Relaxed structures: LaAuAl3

In LaAuAl3, every Au atom was replaced by Ni or Cu. Each began in the structure of LaAuAl3, and the atoms and the lattice relaxed within its symmetry.

LaAuAl3 (I4mm), relaxed in optB88-vdW (VASP):
{"group": "I4mm", "cell": {"a": 4.388, "c": 10.918}, "sites": [["Al", "2a", 0, 0, 0.4078], ["Al", "4b", 0, 0.5, 0.2615], ["Au", "2a", 0, 0, 0.6384], ["La", "2a", 0, 0, 0.0014]]}

LaAuAl3 (I4mm), relaxed in SOGGA (VASP):
{"group": "I4mm", "cell": {"a": 4.333, "c": 10.797}, "sites": [["Al", "2a", 0, 0, 0.4095], ["Al", "4b", 0, 0.5, 0.2608], ["Au", "2a", 0, 0, 0.6386], ["La", "2a", 0, 0, 0.001]]}

LaAuAl3 (I4mm), relaxed in r2SCAN+rVV10 (our DFT code):
{"group": "I4mm", "cell": {"a": 4.361, "c": 10.871}, "sites": [["Al", "2a", 0, 0, 0.409], ["Al", "4b", 0, 0.5, 0.261], ["Au", "2a", 0, 0, 0.6391], ["La", "2a", 0, 0, 0.0005]]}

LaAuAl3 (I4mm), relaxed in BLYP (SIESTA):
{"group": "I4mm", "cell": {"a": 4.471, "c": 11.182}, "sites": [["Al", "2a", 0, 0, 0.4074], ["Al", "4b", 0, 0.5, 0.2621], ["Au", "2a", 0, 0, 0.6377], ["La", "2a", 0, 0, 0.0014]]}

LaNiAl3 (I4mm), relaxed in r2SCAN (our DFT code):
{"group": "I4mm", "cell": {"a": 4.284, "c": 10.487}, "sites": [["Al", "2a", 0, 0, 0.4171], ["Al", "4b", 0, 0.5, 0.2517], ["La", "2a", 0, 0, 0.0057], ["Ni", "2a", 0, 0, 0.6443]]}

LaNiAl3 (I4mm), relaxed in PBEsol (our DFT code):
{"group": "I4mm", "cell": {"a": 4.261, "c": 10.392}, "sites": [["Al", "2a", 0, 0, 0.4182], ["Al", "4b", 0, 0.5, 0.2513], ["La", "2a", 0, 0, 0.0053], ["Ni", "2a", 0, 0, 0.6445]]}

LaNiAl3 (I4mm), relaxed in optB88-vdW (VASP):
{"group": "I4mm", "cell": {"a": 4.296, "c": 10.513}, "sites": [["Al", "2a", 0, 0, 0.4168], ["Al", "4b", 0, 0.5, 0.2519], ["La", "2a", 0, 0, 0.0059], ["Ni", "2a", 0, 0, 0.644]]}

LaNiAl3 (I4mm), relaxed in SOGGA (VASP):
{"group": "I4mm", "cell": {"a": 4.251, "c": 10.371}, "sites": [["Al", "2a", 0, 0, 0.418], ["Al", "4b", 0, 0.5, 0.2514], ["La", "2a", 0, 0, 0.0057], ["Ni", "2a", 0, 0, 0.6442]]}

LaNiAl3 (I4mm), relaxed in r2SCAN+rVV10 (our DFT code):
{"group": "I4mm", "cell": {"a": 4.273, "c": 10.463}, "sites": [["Al", "2a", 0, 0, 0.4172], ["Al", "4b", 0, 0.5, 0.2517], ["La", "2a", 0, 0, 0.0059], ["Ni", "2a", 0, 0, 0.6441]]}

LaNiAl3 (I4mm), relaxed in BLYP (SIESTA):
{"group": "I4mm", "cell": {"a": 4.372, "c": 10.706}, "sites": [["Al", "2a", 0, 0, 0.4178], ["Al", "4b", 0, 0.5, 0.2514], ["La", "2a", 0, 0, 0.0047], ["Ni", "2a", 0, 0, 0.6452]]}

LaCuAl3 (I4mm), relaxed in r2SCAN (our DFT code):
{"group": "I4mm", "cell": {"a": 4.291, "c": 10.642}, "sites": [["Al", "2a", 0, 0, 0.4124], ["Al", "4b", 0, 0.5, 0.2559], ["Cu", "2a", 0, 0, 0.6408], ["La", "2a", 0, 0, 0.0057]]}

LaCuAl3 (I4mm), relaxed in PBEsol (our DFT code):
{"group": "I4mm", "cell": {"a": 4.265, "c": 10.546}, "sites": [["Al", "2a", 0, 0, 0.4136], ["Al", "4b", 0, 0.5, 0.2553], ["Cu", "2a", 0, 0, 0.6409], ["La", "2a", 0, 0, 0.0054]]}

LaCuAl3 (I4mm), relaxed in optB88-vdW (VASP):
{"group": "I4mm", "cell": {"a": 4.305, "c": 10.676}, "sites": [["Al", "2a", 0, 0, 0.4119], ["Al", "4b", 0, 0.5, 0.2562], ["Cu", "2a", 0, 0, 0.6401], ["La", "2a", 0, 0, 0.0062]]}

LaCuAl3 (I4mm), relaxed in SOGGA (VASP):
{"group": "I4mm", "cell": {"a": 4.254, "c": 10.534}, "sites": [["Al", "2a", 0, 0, 0.4135], ["Al", "4b", 0, 0.5, 0.2554], ["Cu", "2a", 0, 0, 0.6404], ["La", "2a", 0, 0, 0.0059]]}

LaCuAl3 (I4mm), relaxed in r2SCAN+rVV10 (our DFT code):
{"group": "I4mm", "cell": {"a": 4.28, "c": 10.616}, "sites": [["Al", "2a", 0, 0, 0.4124], ["Al", "4b", 0, 0.5, 0.2558], ["Cu", "2a", 0, 0, 0.6406], ["La", "2a", 0, 0, 0.006]]}

LaCuAl3 (I4mm), relaxed in BLYP (SIESTA):
{"group": "I4mm", "cell": {"a": 4.371, "c": 10.939}, "sites": [["Al", "2a", 0, 0, 0.4111], ["Al", "4b", 0, 0.5, 0.2565], ["Cu", "2a", 0, 0, 0.6391], ["La", "2a", 0, 0, 0.0073]]}

LaCuAl3 (I4mm), held on the lattice of LaAuAl3, relaxed in r2SCAN (our DFT code):
{"group": "I4mm", "cell": {"a": 4.374, "c": 10.896}, "sites": [["Al", "2a", 0, 0, 0.4124], ["Al", "4b", 0, 0.5, 0.2558], ["Cu", "2a", 0, 0, 0.6412], ["La", "2a", 0, 0, 0.0053]]}

LaCuAl3 (I4mm), held on the lattice of LaAuAl3, relaxed in PBEsol (our DFT code):
{"group": "I4mm", "cell": {"a": 4.348, "c": 10.82}, "sites": [["Al", "2a", 0, 0, 0.4139], ["Al", "4b", 0, 0.5, 0.2552], ["Cu", "2a", 0, 0, 0.6412], ["La", "2a", 0, 0, 0.0051]]}

LaCuAl3 (I4mm), held on the lattice of LaAuAl3, relaxed in optB88-vdW (VASP):
{"group": "I4mm", "cell": {"a": 4.388, "c": 10.919}, "sites": [["Al", "2a", 0, 0, 0.412], ["Al", "4b", 0, 0.5, 0.256], ["Cu", "2a", 0, 0, 0.6405], ["La", "2a", 0, 0, 0.0062]]}

LaCuAl3 (I4mm), held on the lattice of LaAuAl3, relaxed in SOGGA (VASP):
{"group": "I4mm", "cell": {"a": 4.333, "c": 10.797}, "sites": [["Al", "2a", 0, 0, 0.4138], ["Al", "4b", 0, 0.5, 0.2553], ["Cu", "2a", 0, 0, 0.6406], ["La", "2a", 0, 0, 0.0056]]}

LaCuAl3 (I4mm), held on the lattice of LaAuAl3, relaxed in r2SCAN+rVV10 (our DFT code):
{"group": "I4mm", "cell": {"a": 4.361, "c": 10.871}, "sites": [["Al", "2a", 0, 0, 0.4125], ["Al", "4b", 0, 0.5, 0.2557], ["Cu", "2a", 0, 0, 0.6409], ["La", "2a", 0, 0, 0.0058]]}

LaCuAl3 (I4mm), held on the lattice of LaAuAl3, relaxed in BLYP (SIESTA):
{"group": "I4mm", "cell": {"a": 4.471, "c": 11.183}, "sites": [["Al", "2a", 0, 0, 0.4113], ["Al", "4b", 0, 0.5, 0.2561], ["Cu", "2a", 0, 0, 0.64], ["La", "2a", 0, 0, 0.007]]}
